Relaxed structures: LuSn2

The outermost plane of Lu on both faces of a (001) film of LuSn2 was replaced by Sc, Y or Dy. The film has 12 atoms in its cell. They relaxed, at the in-plane lattice that an earlier step gave it.

A (001) film of LuSn2, about 8 Å thick, relaxed in PBEsol (our DFT code):
12
Lattice="8.1861 -0.0001 0 -1.1396 4.1665 0 0 0 19.3812" pbc="T T F"
Sn 0.264 2.311 6.346
Sn 4.022 1.1 6.484
Lu 5.717 3.803 6.517
Sn 3.141 3.098 8.491
Lu 1.453 0.397 8.556
Sn 6.596 1.804 8.627
Sn 0.45 2.362 10.754
Lu 5.593 3.769 10.825
Sn 3.905 1.068 10.89
Lu 1.329 0.364 12.864
Sn 3.025 3.066 12.897
Sn 6.782 1.855 13.035

A (001) film of LuSn2, about 8 Å thick, relaxed in r2SCAN (our DFT code):
12
Lattice="8.1861 -0.0001 0 -1.1396 4.1665 0 0 0 19.3812" pbc="T T F"
Sn 0.236 2.304 6.303
Sn 3.987 1.09 6.439
Lu 5.694 3.796 6.472
Lu 1.467 0.401 8.548
Sn 3.149 3.101 8.453
Sn 6.618 1.81 8.609
Sn 0.428 2.356 10.773
Lu 5.579 3.765 10.833
Sn 3.897 1.066 10.928
Lu 1.353 0.37 12.909
Sn 3.06 3.076 12.942
Sn 6.81 1.863 13.079

A (001) film of LuSn2, about 8 Å thick, relaxed in vdW-DF-C09 (SIESTA):
12
Lattice="8.1861 -0.0001 0 -1.1396 4.1665 0 0 0 19.3812" pbc="T T F"
Sn 0.252 2.308 6.301
Sn 3.968 1.085 6.413
Lu 5.697 3.797 6.505
Lu 1.451 0.397 8.545
Sn 3.145 3.099 8.483
Sn 6.596 1.804 8.63
Sn 0.45 2.362 10.751
Lu 5.596 3.77 10.837
Sn 3.902 1.067 10.898
Lu 1.35 0.369 12.876
Sn 3.078 3.081 12.968
Sn 6.795 1.858 13.081

A (001) film of LuSn2, about 8 Å thick, with Sc for the outermost Lu, relaxed in PBEsol (our DFT code):
12
Lattice="8.1861 -0.0001 0 -1.1396 4.1665 0 0 0 19.6887" pbc="T T F"
Sn 0.231 2.302 6.529
Sn 4.229 1.157 6.649
Sc 5.803 3.826 6.788
Sn 3.132 3.096 8.598
Lu 1.465 0.401 8.713
Sn 6.582 1.8 8.78
Sn 0.464 2.366 10.908
Lu 5.581 3.766 10.976
Sn 3.914 1.071 11.091
Sc 1.243 0.34 12.9
Sn 2.818 3.01 13.039
Sn 6.816 1.864 13.16

A (001) film of LuSn2, about 8 Å thick, with Sc for the outermost Lu, relaxed in r2SCAN (our DFT code):
12
Lattice="8.1861 -0.0001 0 -1.1396 4.1665 0 0 0 19.6887" pbc="T T F"
Sn 0.251 2.308 6.497
Sn 4.263 1.166 6.594
Sc 5.838 3.836 6.726
Sn 3.136 3.097 8.521
Lu 1.487 0.407 8.726
Sn 6.608 1.807 8.749
Sn 0.439 2.359 10.94
Lu 5.559 3.76 10.963
Sn 3.91 1.069 11.168
Sc 1.208 0.33 12.963
Sn 2.783 3 13.095
Sn 6.796 1.859 13.191

A (001) film of LuSn2, about 8 Å thick, with Y for the outermost Lu, relaxed in PBEsol (our DFT code):
12
Lattice="8.1861 -0.0001 0 -1.1396 4.1665 0 0 0 19.6887" pbc="T T F"
Sn 0.328 2.329 6.521
Sn 3.903 1.067 6.632
Y 5.686 3.794 6.599
Sn 3.134 3.096 8.642
Lu 1.464 0.4 8.765
Sn 6.629 1.813 8.751
Sn 0.417 2.353 10.938
Lu 5.583 3.766 10.924
Sn 3.913 1.07 11.047
Y 1.361 0.372 13.09
Sn 3.144 3.099 13.056
Sn 6.718 1.837 13.168

A (001) film of LuSn2, about 8 Å thick, with Y for the outermost Lu, relaxed in r2SCAN (our DFT code):
12
Lattice="8.1861 -0.0001 0 -1.1396 4.1665 0 0 0 19.6887" pbc="T T F"
Sn 0.316 2.325 6.479
Y 5.671 3.79 6.547
Sn 3.871 1.059 6.585
Sn 3.136 3.097 8.599
Sn 6.652 1.819 8.73
Lu 1.476 0.404 8.759
Lu 5.571 3.763 10.929
Sn 0.394 2.347 10.959
Sn 3.911 1.07 11.089
Y 1.375 0.376 13.142
Sn 3.175 3.108 13.103
Sn 6.731 1.841 13.21

A (001) film of LuSn2, about 8 Å thick, with Y for the outermost Lu, relaxed in vdW-DF-C09 (SIESTA):
12
Lattice="8.1861 -0.0001 0 -1.1396 4.1665 0 0 0 19.6887" pbc="T T F"
Sn 0.311 2.324 6.476
Sn 3.865 1.057 6.57
Y 5.669 3.79 6.586
Sn 3.137 3.097 8.637
Lu 1.457 0.399 8.749
Sn 6.623 1.811 8.753
Sn 0.423 2.355 10.935
Lu 5.589 3.768 10.94
Sn 3.91 1.069 11.052
Y 1.377 0.377 13.103
Sn 3.181 3.109 13.118
Sn 6.736 1.842 13.213

A (001) film of LuSn2, about 8 Å thick, with Dy for the outermost Lu, spin-polarized, relaxed in PBEsol (our DFT code):
12
Lattice="8.1861 -0.0001 0 -1.1396 4.1665 0 0 0 19.6887" pbc="T T F"
Dy 5.829 3.834 6.508
Sn 4.024 1.101 6.626
Sn 0.523 2.382 6.57
Sn 3.14 3.098 8.596
Sn 6.665 1.823 8.685
Lu 1.491 0.408 8.849
Lu 5.556 3.759 10.84
Sn 0.381 2.343 11.004
Sn 3.906 1.068 11.093
Sn 6.524 1.784 13.119
Sn 3.022 3.066 13.063
Dy 1.217 0.333 13.181
